Relaxed structures: Hf2ZnIn

The outermost plane of In on both faces of a (110) film of Hf2ZnIn was replaced by Mg, Al or Ga. The film has 16 atoms in its cell. They relaxed, at the in-plane lattice that an earlier step gave it.

A (110) film of Hf2ZnIn, about 8 Å thick, relaxed in PBEsol:
16
Lattice="8.319 0 0 0 4.2715 0 0 0 19.407" pbc="T T F"
In 4.16 0 6.324
Zn 0 0 6.628
Hf 1.864 2.136 6.552
Hf 6.455 2.136 6.552
Hf 1.955 0 8.65
Hf 6.364 0 8.65
In 4.16 2.136 8.551
Zn 0 2.136 8.653
Zn 0 0 10.754
Hf 1.955 2.136 10.757
Hf 6.364 2.136 10.757
In 4.16 0 10.856
Zn 0 2.136 12.779
Hf 1.864 0 12.855
Hf 6.455 0 12.855
In 4.16 2.136 13.083

A (110) film of Hf2ZnIn, about 8 Å thick, relaxed in r2SCAN:
16
Lattice="8.319 0 0 0 4.2715 0 0 0 19.407" pbc="T T F"
In 4.16 0 6.248
Hf 1.862 2.136 6.489
Hf 6.457 2.136 6.489
Zn 0 0 6.596
In 4.16 2.136 8.521
Hf 1.973 0 8.634
Hf 6.346 0 8.634
Zn 0 2.136 8.637
Zn 0 0 10.77
Hf 1.973 2.136 10.773
Hf 6.346 2.136 10.773
In 4.16 0 10.886
Zn 0 2.136 12.811
Hf 1.862 0 12.918
Hf 6.457 0 12.918
In 4.16 2.136 13.159

A (110) film of Hf2ZnIn, about 8 Å thick, with Mg for the outermost In, relaxed in PBEsol:
16
Lattice="8.319 0 0 0 4.2715 0 0 0 19.7515" pbc="T T F"
Mg 4.16 0 6.455
Hf 1.765 2.136 6.74
Hf 6.554 2.136 6.74
Zn 0 0 6.787
In 4.16 2.136 8.635
Hf 1.982 0 8.826
Hf 6.337 0 8.826
Zn 0 2.136 8.886
Zn 0 0 10.866
Hf 1.982 2.136 10.926
Hf 6.337 2.136 10.926
In 4.16 0 11.116
Hf 1.765 0 13.012
Hf 6.554 0 13.012
Zn 0 2.136 12.965
Mg 4.16 2.136 13.297

A (110) film of Hf2ZnIn, about 8 Å thick, with Mg for the outermost In, relaxed in r2SCAN:
16
Lattice="8.319 0 0 0 4.2715 0 0 0 19.7515" pbc="T T F"
Mg 4.16 0 6.419
Zn 0 0 6.719
Hf 1.748 2.136 6.678
Hf 6.571 2.136 6.678
In 4.16 2.136 8.603
Hf 1.981 0 8.814
Hf 6.338 0 8.814
Zn 0 2.136 8.869
Zn 0 0 10.883
Hf 1.981 2.136 10.938
Hf 6.338 2.136 10.938
In 4.16 0 11.149
Zn 0 2.136 13.032
Hf 1.748 0 13.073
Hf 6.571 0 13.073
Mg 4.16 2.136 13.332

A (110) film of Hf2ZnIn, about 8 Å thick, with Al for the outermost In, relaxed in PBEsol:
16
Lattice="8.319 0 0 0 4.2715 0 0 0 19.7515" pbc="T T F"
Hf 1.953 2.136 6.739
Hf 6.366 2.136 6.739
Zn 0 0 6.786
Al 4.16 0 6.777
Hf 1.931 0 8.821
Hf 6.388 0 8.821
Zn 0 2.136 8.764
In 4.16 2.136 8.753
Hf 1.931 2.136 10.931
Hf 6.388 2.136 10.931
Zn 0 0 10.988
In 4.16 0 10.998
Hf 1.953 0 13.012
Hf 6.366 0 13.012
Zn 0 2.136 12.965
Al 4.16 2.136 12.974

A (110) film of Hf2ZnIn, about 8 Å thick, with Al for the outermost In, relaxed in r2SCAN:
16
Lattice="8.319 0 0 0 4.2715 0 0 0 19.7515" pbc="T T F"
Al 4.16 0 6.712
Hf 1.95 2.136 6.677
Hf 6.369 2.136 6.677
Zn 0 0 6.753
Zn 0 2.136 8.749
In 4.16 2.136 8.72
Hf 1.954 0 8.804
Hf 6.365 0 8.804
Hf 1.954 2.136 10.948
Hf 6.365 2.136 10.948
Zn 0 0 11.003
In 4.16 0 11.031
Zn 0 2.136 12.998
Al 4.16 2.136 13.039
Hf 1.95 0 13.074
Hf 6.369 0 13.074

A (110) film of Hf2ZnIn, about 8 Å thick, with Ga for the outermost In, relaxed in PBEsol:
16
Lattice="8.319 0 0 0 4.2715 0 0 0 19.7515" pbc="T T F"
Hf 2.004 2.136 6.744
Hf 6.315 2.136 6.744
Zn 0 0 6.781
Ga 4.16 0 6.782
Zn 0 2.136 8.733
Hf 1.919 0 8.825
Hf 6.4 0 8.825
In 4.16 2.136 8.782
Hf 1.919 2.136 10.927
Hf 6.4 2.136 10.927
Zn 0 0 11.019
In 4.16 0 10.97
Hf 2.004 0 13.008
Hf 6.315 0 13.008
Zn 0 2.136 12.971
Ga 4.16 2.136 12.97

A (110) film of Hf2ZnIn, about 8 Å thick, with Ga for the outermost In, relaxed in r2SCAN:
16
Lattice="8.319 0 0 0 4.2715 0 0 0 19.7515" pbc="T T F"
Zn 0 0 6.739
Ga 4.16 0 6.711
Hf 2.014 2.136 6.684
Hf 6.305 2.136 6.684
Zn 0 2.136 8.709
Hf 1.931 0 8.81
Hf 6.388 0 8.81
In 4.16 2.136 8.76
Hf 1.931 2.136 10.941
Hf 6.388 2.136 10.941
Zn 0 0 11.043
In 4.16 0 10.992
Zn 0 2.136 13.013
Ga 4.16 2.136 13.04
Hf 2.014 0 13.067
Hf 6.305 0 13.067
